Relaxed structures: Mg6ZnO7

In Mg6ZnO7, every Zn atom was replaced by Cd or Hg. Each began in the structure of Mg6ZnO7, and the atoms and the lattice relaxed within its symmetry.

Mg6ZnO7 (Immm), relaxed in PBEsol (VASP):
{"group": "Immm", "cell": {"a": 2.985, "b": 4.218, "c": 20.88}, "sites": [["Mg", "4i", 0, 0, 0.0714], ["Mg", "4i", 0, 0, 0.2142], ["Mg", "4i", 0, 0, 0.3565], ["O", "2b", 0, 0.5, 0.5], ["O", "4j", 0, 0.5, 0.0733], ["O", "4j", 0, 0.5, 0.2146], ["O", "4j", 0, 0.5, 0.3571], ["Zn", "2c", 0, 0, 0.5]]}

Mg6CdO7 (Immm), relaxed in PBEsol (VASP):
{"group": "Immm", "cell": {"a": 3.021, "b": 4.317, "c": 21.375}, "sites": [["Cd", "2c", 0, 0, 0.5], ["Mg", "4i", 0, 0, 0.076], ["Mg", "4i", 0, 0, 0.2148], ["Mg", "4i", 0, 0, 0.3527], ["O", "2b", 0, 0.5, 0.5], ["O", "4j", 0, 0.5, 0.0821], ["O", "4j", 0, 0.5, 0.2165], ["O", "4j", 0, 0.5, 0.3551]]}

Mg6HgO7 (Immm), unstable to distortion according to a learned potential, relaxed in PBEsol (VASP):
{"group": "Immm", "cell": {"a": 3.039, "b": 4.316, "c": 21.75}, "sites": [["Hg", "2c", 0, 0, 0.5], ["Mg", "4i", 0, 0, 0.0789], ["Mg", "4i", 0, 0, 0.2153], ["Mg", "4i", 0, 0, 0.3507], ["O", "2b", 0, 0.5, 0.5], ["O", "4j", 0, 0.5, 0.0869], ["O", "4j", 0, 0.5, 0.2175], ["O", "4j", 0, 0.5, 0.3539]]}

Mg6CdO7 (Immm), held on the lattice of Mg6ZnO7, relaxed in r2SCAN (VASP):
{"group": "Immm", "cell": {"a": 2.976, "b": 4.205, "c": 20.83}, "sites": [["Cd", "2c", 0, 0, 0.5], ["Mg", "4i", 0, 0, 0.0763], ["Mg", "4i", 0, 0, 0.2147], ["Mg", "4i", 0, 0, 0.3522], ["O", "2b", 0, 0.5, 0.5], ["O", "4j", 0, 0.5, 0.0828], ["O", "4j", 0, 0.5, 0.2167], ["O", "4j", 0, 0.5, 0.355]]}

Mg6CdO7 (Immm), held on the lattice of Mg6ZnO7, relaxed in PBEsol (VASP):
{"group": "Immm", "cell": {"a": 2.985, "b": 4.218, "c": 20.88}, "sites": [["Cd", "2c", 0, 0, 0.5], ["Mg", "4i", 0, 0, 0.0758], ["Mg", "4i", 0, 0, 0.2146], ["Mg", "4i", 0, 0, 0.3524], ["O", "2b", 0, 0.5, 0.5], ["O", "4j", 0, 0.5, 0.0824], ["O", "4j", 0, 0.5, 0.2166], ["O", "4j", 0, 0.5, 0.3552]]}
